Relaxed structures: SrCN2

Shear strain was applied to SrCN2 between [11-20] and [0001]. The strain is the decrease of the right angle between them, in hundredths of a radian. Only the atoms relaxed in the strained cells.

SrCN2 (R-3m), relaxed in BEEF-vdW (VASP):
{"group": "R-3m", "cell": {"a": 4.022, "c": 15.25}, "sites": [["C", "3b", 0, 0, 0.5], ["N", "6c", 0, 0, 0.4189], ["Sr", "3a", 0, 0, 0]]}

SrCN2 (R-3m), relaxed in AM05 (SIESTA):
{"group": "R-3m", "cell": {"a": 3.991, "c": 15.041}, "sites": [["C", "3b", 0, 0, 0.5], ["N", "6c", 0, 0, 0.4162], ["Sr", "3a", 0, 0, 0]]}

SrCN2 (R-3m), +1.8% shear strain between [11-20] and [0001], relaxed in HSE06 (VASP):
{"group": "P-1", "cell": {"a": 3.986, "b": 3.986, "c": 5.498, "alpha": 89.53, "beta": 69.25, "gamma": 60.0}, "sites": [["C", "1g", 0, 0.5, 0.5], ["N", "2i", 0.1685, 0.4128, 0.256], ["Sr", "1a", 0, 0, 0]]}

SrCN2 (R-3m), +1.8% shear strain between [11-20] and [0001], relaxed in PBEsol (Quantum ESPRESSO):
{"group": "P-1", "cell": {"a": 3.939, "b": 3.939, "c": 5.474, "alpha": 89.53, "beta": 69.42, "gamma": 60.0}, "sites": [["C", "1g", 0, 0.5, 0.5], ["N", "2i", 0.1705, 0.4117, 0.2535], ["Sr", "1a", 0, 0, 0]]}

SrCN2 (R-3m), +1.8% shear strain between [11-20] and [0001], relaxed in r2SCAN (VASP):
{"group": "P-1", "cell": {"a": 3.975, "b": 3.975, "c": 5.508, "alpha": 89.53, "beta": 69.35, "gamma": 60.0}, "sites": [["C", "1g", 0, 0.5, 0.5], ["N", "2i", 0.1693, 0.4121, 0.2557], ["Sr", "1a", 0, 0, 0]]}

SrCN2 (R-3m), +1.8% shear strain between [11-20] and [0001], relaxed in BEEF-vdW (VASP):
{"group": "P-1", "cell": {"a": 4.022, "b": 4.022, "c": 5.556, "alpha": 89.53, "beta": 69.28, "gamma": 60.0}, "sites": [["C", "1g", 0, 0.5, 0.5], ["N", "2i", 0.1684, 0.4127, 0.2567], ["Sr", "1a", 0, 0, 0]]}

SrCN2 (R-3m), +1.8% shear strain between [11-20] and [0001], relaxed in AM05 (SIESTA):
{"group": "P-1", "cell": {"a": 3.991, "b": 3.991, "c": 5.486, "alpha": 89.53, "beta": 69.17, "gamma": 60.0}, "sites": [["C", "1g", 0, 0.5, 0.5], ["N", "2i", 0.1735, 0.4103, 0.2487], ["Sr", "1a", 0, 0, 0]]}

SrCN2 (R-3m), +3.6% shear strain between [11-20] and [0001], relaxed in HSE06 (VASP):
{"group": "P-1", "cell": {"a": 3.986, "b": 3.986, "c": 5.466, "alpha": 89.05, "beta": 69.63, "gamma": 60.01}, "sites": [["C", "1g", 0, 0.5, 0.5], ["N", "2i", 0.1741, 0.4071, 0.2564], ["Sr", "1a", 0, 0, 0]]}

SrCN2 (R-3m), +3.6% shear strain between [11-20] and [0001], relaxed in PBEsol (Quantum ESPRESSO):
{"group": "P-1", "cell": {"a": 3.939, "b": 3.939, "c": 5.443, "alpha": 89.05, "beta": 69.8, "gamma": 60.01}, "sites": [["C", "1g", 0, 0.5, 0.5], ["N", "2i", 0.1762, 0.4057, 0.2539], ["Sr", "1a", 0, 0, 0]]}

SrCN2 (R-3m), +3.6% shear strain between [11-20] and [0001], relaxed in r2SCAN (VASP):
{"group": "P-1", "cell": {"a": 3.975, "b": 3.975, "c": 5.476, "alpha": 89.05, "beta": 69.73, "gamma": 60.01}, "sites": [["C", "1g", 0, 0.5, 0.5], ["N", "2i", 0.1754, 0.4058, 0.2562], ["Sr", "1a", 0, 0, 0]]}

SrCN2 (R-3m), +3.6% shear strain between [11-20] and [0001], relaxed in BEEF-vdW (VASP):
{"group": "P-1", "cell": {"a": 4.022, "b": 4.022, "c": 5.523, "alpha": 89.05, "beta": 69.66, "gamma": 60.01}, "sites": [["C", "1g", 0, 0.5, 0.5], ["N", "2i", 0.1742, 0.4067, 0.2572], ["Sr", "1a", 0, 0, 0]]}

SrCN2 (R-3m), +3.6% shear strain between [11-20] and [0001], relaxed in AM05 (SIESTA):
{"group": "P-1", "cell": {"a": 3.991, "b": 3.991, "c": 5.453, "alpha": 89.05, "beta": 69.55, "gamma": 60.01}, "sites": [["C", "1g", 0, 0.5, 0.5], ["N", "2i", 0.1791, 0.4045, 0.2491], ["Sr", "1a", 0, 0, 0]]}

SrCN2 (R-3m), +5.4% shear strain between [11-20] and [0001], relaxed in HSE06 (VASP):
{"group": "P-1", "cell": {"a": 3.987, "b": 3.987, "c": 5.434, "alpha": 88.58, "beta": 70.01, "gamma": 60.02}, "sites": [["C", "1g", 0, 0.5, 0.5], ["N", "2i", 0.1792, 0.4016, 0.2571], ["Sr", "1a", 0, 0, 0]]}

SrCN2 (R-3m), +5.4% shear strain between [11-20] and [0001], relaxed in PBEsol (Quantum ESPRESSO):
{"group": "P-1", "cell": {"a": 3.939, "b": 3.939, "c": 5.411, "alpha": 88.57, "beta": 70.18, "gamma": 60.02}, "sites": [["C", "1g", 0, 0.5, 0.5], ["N", "2i", 0.1817, 0.4, 0.2546], ["Sr", "1a", 0, 0, 0]]}

SrCN2 (R-3m), +5.4% shear strain between [11-20] and [0001], relaxed in r2SCAN (VASP):
{"group": "P-1", "cell": {"a": 3.975, "b": 3.975, "c": 5.444, "alpha": 88.57, "beta": 70.11, "gamma": 60.02}, "sites": [["C", "1g", 0, 0.5, 0.5], ["N", "2i", 0.1811, 0.3997, 0.2569], ["Sr", "1a", 0, 0, 0]]}

SrCN2 (R-3m), +5.4% shear strain between [11-20] and [0001], relaxed in BEEF-vdW (VASP):
{"group": "P-1", "cell": {"a": 4.022, "b": 4.022, "c": 5.491, "alpha": 88.58, "beta": 70.04, "gamma": 60.02}, "sites": [["C", "1g", 0, 0.5, 0.5], ["N", "2i", 0.1796, 0.401, 0.2578], ["Sr", "1a", 0, 0, 0]]}

SrCN2 (R-3m), +5.4% shear strain between [11-20] and [0001], relaxed in AM05 (SIESTA):
{"group": "P-1", "cell": {"a": 3.992, "b": 3.992, "c": 5.421, "alpha": 88.58, "beta": 69.93, "gamma": 60.02}, "sites": [["C", "1g", 0, 0.5, 0.5], ["N", "2i", 0.1844, 0.399, 0.2497], ["Sr", "1a", 0, 0, 0]]}
